Mg6TiNb2Pb3 (C2/m)

Mg6TiNb2Pb3 was built from Mg2TiIn (P4/mmm) by replacing In by Pb, then replacing 66.7% of the Ti by Nb in an ordered pattern.

The geometry is from r2SCAN (our DFT code, 500 eV cutoff) under symmetry constraints. Values from the hybrid HSE06 (our DFT code), PBEsol (our DFT code) and the machine-learned potential SevenNet-0 follow a separate relaxation.

Computing times, on virtual CPUs of a shared AMD EPYC server
Method | k-points | One run
r2SCAN (our DFT code) | 6×6×5 | 1.7 min on 1 CPU
PBEsol (our DFT code) | 6×6×5 | 58 s on 1 CPU
OFR2 (VASP) | 6×6×5 | not given
HSE06 (our DFT code) | 6×6×5 | 3.1 min on 8 CPUs
SevenNet-0 | n/a | under 1 s on 1 CPU
PBEsol+DMFT (w2dynamics) | 6×6×4 | not given
One run is the wall time to compute the 12-atom cell from scratch, at fixed geometry with those k-points, plus any analysis of its bands, orbitals and charges, which differs between methods. DMFT's k-points and times are for primitive cells, which can have fewer atoms, and one run covers its bands and all the iterations of its loop.

HSE06 tends to make a metal's bands too wide and its moments too large, so a GGA is often nearer to measurement. The density of states is a broadened average over interpolated bands, and can be 20% or more from the value at the Fermi level itself.

Property | r2SCAN | HSE06 | PBEsol | SevenNet-0
Formation energy (eV/atom) | 0.079 | 0.090 | 0.109 | 0.149
Volume per atom (Å³) | 20.41 | 20.26 | 20.07 | 21.33
Bulk modulus (GPa) | n/a | n/a | 76 | n/a
Density of states within 0.4 eV of E_F (states/eV per atom) | 0.57 | 0.41 | 0.70 | n/a
Shear modulus (GPa) | n/a | n/a | 45 | n/a
Debye temperature from elasticity (K) | n/a | n/a | 310 | n/a

It has no band gap in r2SCAN, and the states at the Fermi level are mainly Nb d and Ti d. It has none in HSE06 either. Dynamical mean-field theory (PBEsol+DMFT in w2dynamics; U = 3 eV and J = 0.48 eV on Nb d; U = 3.7 eV and J = 0.57 eV on Ti d) describes the paramagnet at 600 K. Such results depend on U and J. The paramagnet is a Fermi liquid. It has a mass enhancement of 1.5 and unscreened d moments of up to 0.9 μB.

At 0 K, r2SCAN finds no imaginary vibration at the zone centre, though SevenNet-0 finds almost no stiffness against one strain. In r2SCAN it is unstable against its elements.

data_Mg6TiNb2Pb3
_symmetry_space_group_name_H-M 'C2/m'
_symmetry_Int_Tables_number 12
_cell_length_a 10.705
_cell_length_b 6.078
_cell_length_c 7.529
_cell_angle_alpha 90
_cell_angle_beta 91.13
_cell_angle_gamma 90
loop_
_atom_site_label
_atom_site_fract_x
_atom_site_fract_y
_atom_site_fract_z
Mg1 0.0837 0.2478 0.6659
Mg2 0.25 0.25 0
Nb1 0.1702 0 0.3391
Ti1 0 0.5 0
Pb1 0.6633 0 0.3276
Pb2 0 0 0